Relaxed structures: Cr3NiSb4

Films of Cr3NiSb4 with (10-10) faces were cut to different thicknesses. Each has the bulk's composition, and bare surfaces. The in-plane lattice was held at the bulk's, and all atoms relaxed.

Cr3NiSb4 (P-3m1), spin-polarized, relaxed in PBEsol (VASP):
{"group": "P-3m1", "cell": {"a": 3.949, "c": 11.086}, "sites": [["Cr", "1b", 0, 0, 0.5], ["Cr", "2c", 0, 0, 0.2426], ["Ni", "1a", 0, 0, 0], ["Sb", "2d", "1/3", "2/3", 0.3718], ["Sb", "2d", "1/3", "2/3", 0.8876]]}

The (10-10) surface of Cr3NiSb4 (P-3m1), 3.4 Å film, spin-polarized, relaxed in PBEsol (VASP):
8
Lattice="3.9492 0 0 0 11.0857 0 0 0 15.28" pbc="T T F"
Sb 0 10.389 6.293
Cr 1.975 8.683 7.231
Sb 0 3.889 7.433
Ni 1.975 0 7.64
Cr 1.975 5.543 7.64
Sb 0 7.197 7.847
Cr 1.975 2.403 8.049
Sb 0 0.697 8.988

The (10-10) surface of Cr3NiSb4 (P-3m1), 6.8 Å film, spin-polarized, relaxed in PBEsol (VASP):
16
Lattice="3.9492 0 0 0 11.0857 0 0 0 18.7001" pbc="T T F"
Sb 0 10.121 6.484
Sb 0 4.141 6.557
Cr 1.975 2.714 7.631
Cr 1.975 8.55 7.557
Ni 1.975 0.009 7.765
Cr 1.975 5.501 7.796
Sb 0 1.26 8.703
Sb 0 7.118 8.655
Sb 1.975 3.968 10.045
Sb 1.975 9.825 9.997
Cr 0 5.585 10.904
Ni 0 11.077 10.935
Cr 0 2.536 11.143
Cr 0 8.372 11.069
Sb 1.975 6.944 12.143
Sb 1.975 0.965 12.216

The (10-10) surface of Cr3NiSb4 (P-3m1), 10.3 Å film, spin-polarized, relaxed in PBEsol (VASP):
24
Lattice="3.9492 0 0 0 11.0857 0 0 0 22.1201" pbc="T T F"
Sb 0 4.113 6.47
Sb 0 10.051 6.531
Cr 1.975 2.714 7.61
Cr 1.975 5.526 7.648
Cr 1.975 8.51 7.63
Ni 1.975 0.009 7.781
Sb 0 1.25 8.725
Sb 0 7.028 8.742
Sb 1.975 4.112 9.924
Sb 1.975 9.826 9.975
Cr 0 2.693 11.036
Ni 0 0 11.06
Cr 0 5.543 11.06
Cr 0 8.393 11.085
Sb 1.975 1.26 12.145
Sb 1.975 6.974 12.196
Sb 0 4.058 13.378
Sb 0 9.835 13.395
Ni 1.975 11.077 14.339
Cr 1.975 2.576 14.49
Cr 1.975 5.559 14.472
Cr 1.975 8.372 14.51
Sb 0 1.035 15.59
Sb 0 6.973 15.65
